Relaxed structures: IrPtNi2Si4

The amount of Pd in strained IrPtNi2Si4 was varied, by putting it in place of one Ni atom (site 2 of 2) in cells of 32 and 16 atoms. In each cell the atoms and the lattice normal to the strained plane relaxed.

IrPtNi2Si4 (Pm), under -1% of biaxial strain in the (100) plane (on the ordered crystal's own axes), relaxed in PBE (VASP):
{"group": "Pm", "cell": {"a": 5.384, "b": 3.459, "c": 5.816, "beta": 90.26}, "sites": [["Ir", "1a", 0.0068, 0, 0.8117], ["Ni", "1a", 0.5039, 0, 0.6951], ["Ni", "1b", 0.9975, 0.5, 0.1937], ["Pt", "1b", 0.4946, 0.5, 0.312], ["Si", "1a", 0.1689, 0, 0.4184], ["Si", "1a", 0.6828, 0, 0.0773], ["Si", "1b", 0.3178, 0.5, 0.9111], ["Si", "1b", 0.8276, 0.5, 0.5807]]}

IrPtNi2Si4 (Pm), under -1% of biaxial strain in the (100) plane (on the ordered crystal's own axes), relaxed in SCAN (VASP):
{"group": "Pm", "cell": {"a": 5.23, "b": 3.459, "c": 5.816, "beta": 90.28}, "sites": [["Ir", "1a", 0.0067, 0, 0.8073], ["Ni", "1a", 0.5038, 0, 0.6971], ["Ni", "1b", 0.9979, 0.5, 0.1927], ["Pt", "1b", 0.4944, 0.5, 0.3084], ["Si", "1a", 0.1724, 0, 0.4169], ["Si", "1a", 0.6885, 0, 0.0822], ["Si", "1b", 0.315, 0.5, 0.9099], ["Si", "1b", 0.8212, 0.5, 0.5854]]}

Pd substituting for Ni (site 2 of 2) in IrPtNi2Si4 (Pm), under -1% of biaxial strain in the (100) plane (on the ordered crystal's own axes), 12.5% Pd, relaxed in PBE (VASP):
32
Lattice="0 -5.7947 -5.4375 0 -5.8376 5.4266 -6.9187 -0.0214 5.432" pbc="T T T"
Si -0.018 -5.401 -1.766
Si -3.458 -5.356 -1.733
Si -1.743 -8.297 -0.949
Si -1.716 -2.481 -0.944
Ir -3.41 -6.892 0.028
Ir -0.062 -6.938 0.024
Ni -5.189 -4.691 -0.009
Ni -1.719 -4.692 -0.017
Ir -0.05 -1.076 0.033
Si -3.412 -9.154 0.948
Si -0.002 -9.214 0.91
Si -3.458 -3.398 0.916
Si -0.048 -3.337 0.954
Si -5.189 -6.349 1.681
Si -1.722 -6.33 1.744
Si -1.737 -0.513 1.749
Pt -5.189 -9.815 2.722
Pt -1.723 -9.823 2.673
Ni -6.913 -7.599 2.73
Ni -3.465 -7.599 2.73
Ni -0.007 -7.606 2.73
Pt -5.189 -4.007 2.674
Pt -1.736 -4.007 2.679
Ni -3.453 -1.79 2.736
Si -3.442 -5.422 3.666
Si -0.002 -5.378 3.699
Si -5.189 -2.345 4.439
Si -5.189 -8.244 4.509
Pd -5.189 -4.708 5.424
Ni -1.74 -4.714 5.415
Ir -3.397 -6.96 5.456
Si -5.189 -6.421 7.165

Pd substituting for Ni (site 2 of 2) in IrPtNi2Si4 (Pm), under -1% of biaxial strain in the (100) plane (on the ordered crystal's own axes), 12.5% Pd, relaxed in SCAN (VASP):
32
Lattice="0 -5.7944 -5.2829 0 -5.8378 5.273 -6.9187 -0.0217 5.2779" pbc="T T T"
Ni 0.001 -7.559 -2.62
Si -0.018 -5.378 -1.699
Si -3.457 -5.328 -1.653
Si -1.743 -8.259 -0.944
Ir -0.041 -6.959 0.025
Ir -3.433 -6.92 0.026
Ni -5.189 -4.697 -0.004
Ni -1.714 -4.698 -0.017
Ir -0.026 -1.104 0.031
Si -3.419 -9.163 0.942
Si -0.007 -9.22 0.901
Si -3.453 -3.404 0.906
Si -0.04 -3.347 0.947
Si -5.189 -6.353 1.628
Si -1.723 -6.335 1.664
Si -1.736 -0.519 1.669
Pt -1.726 -9.844 2.601
Pt -5.189 -4.025 2.583
Pt -1.734 -4.028 2.606
Pt -5.189 -9.831 2.653
Ni -3.46 -7.581 2.658
Ni -0.014 -7.596 2.652
Ni -3.445 -1.779 2.657
Si -3.441 -5.4 3.579
Si -0.002 -5.349 3.625
Si -1.716 -8.281 4.334
Si -5.189 -8.225 4.35
Si -5.189 -2.347 4.28
Ir -3.418 -6.981 5.303
Pd -5.189 -4.717 5.273
Ni -1.745 -4.72 5.261
Si -5.189 -6.432 6.958

Pd substituting for Ni (site 2 of 2) in IrPtNi2Si4 (Pm), under -1% of biaxial strain in the (100) plane (on the ordered crystal's own axes), 25% Pd, relaxed in PBE (VASP):
16
Lattice="3.4593 0.0168 -5.4736 3.4593 -0.0168 5.4736 -3.4593 -5.8161 -0.0104" pbc="T T T"
Pt 1.73 -3.994 -2.791
Ni 3.472 -1.767 -2.717
Si -0.036 -5.398 -1.786
Si 1.73 -2.404 -1.032
Ni -1.73 -4.677 -0.011
Pd 1.73 -4.707 -0.017
Ir 0.061 -1.11 0.028
Ir 3.399 -1.11 0.028
Si -0.035 -3.349 0.96
Si 3.495 -3.349 0.96
Si 5.189 -0.58 1.751
Si 1.73 -0.511 1.753
Pt 1.73 -3.98 2.742
Ni 3.446 -1.784 2.757
Si 0.036 -5.415 3.688
Si 1.73 -2.43 4.551

Pd substituting for Ni (site 2 of 2) in IrPtNi2Si4 (Pm), under -1% of biaxial strain in the (100) plane (on the ordered crystal's own axes), 25% Pd, relaxed in SCAN (VASP):
16
Lattice="3.4593 0.0151 -5.3163 3.4593 -0.0151 5.3163 -3.4593 -5.8161 -0.012" pbc="T T T"
Pt 1.73 -4.009 -2.718
Ni 3.474 -1.758 -2.638
Si -0.03 -5.376 -1.72
Si 1.73 -2.379 -1.013
Ni -1.73 -4.687 -0.016
Pd 1.73 -4.706 -0.012
Ir 0.036 -1.128 0.028
Ir 3.423 -1.128 0.028
Si -0.03 -3.354 0.95
Si 3.49 -3.354 0.95
Si 5.189 -0.591 1.691
Si 1.73 -0.517 1.673
Pt 1.73 -3.997 2.67
Ni 3.445 -1.773 2.678
Si 0.03 -5.391 3.597
Si 1.73 -2.411 4.389
